Relaxed structures: Ga2TeSe

Sheets with different numbers of (0001) layers were taken from layered Ga2TeSe, stacked as in the bulk. Indices refer to the conventional cell of the ordered crystal (P-3m1). Each sheet stands free in vacuum, and its atoms and in-plane lattice relaxed.

A sheet of Ga2TeSe (P-3m1), 2 layers, relaxed in PBE+D3(BJ) (GPAW):
8
Lattice="3.9325 0 0 -1.9662 3.4056 0 0 0 26.0542" pbc="T T F"
Te 1.966 1.135 6.489
Ga 0 2.27 7.84
Ga 0 2.27 10.29
Se 1.966 1.135 11.405
Te 0 2.27 14.653
Ga 1.966 1.135 16.001
Ga 1.966 1.135 18.452
Se 0 2.27 19.567

A sheet of Ga2TeSe (P-3m1), 3 layers, relaxed in PBE+D3(BJ) (GPAW):
12
Lattice="3.9341 0 0 -1.9671 3.4071 0 0 0 34.0805" pbc="T T F"
Te 1.967 1.136 6.502
Ga 0 2.271 7.852
Ga 0 2.271 10.301
Se 1.967 1.136 11.416
Te 0 2.271 14.65
Ga 1.967 1.136 15.996
Ga 1.967 1.136 18.444
Se 0 2.271 19.554
Se 1.967 1.136 22.669
Ga 0 2.271 23.78
Ga 0 2.271 26.23
Te 1.967 1.136 27.58
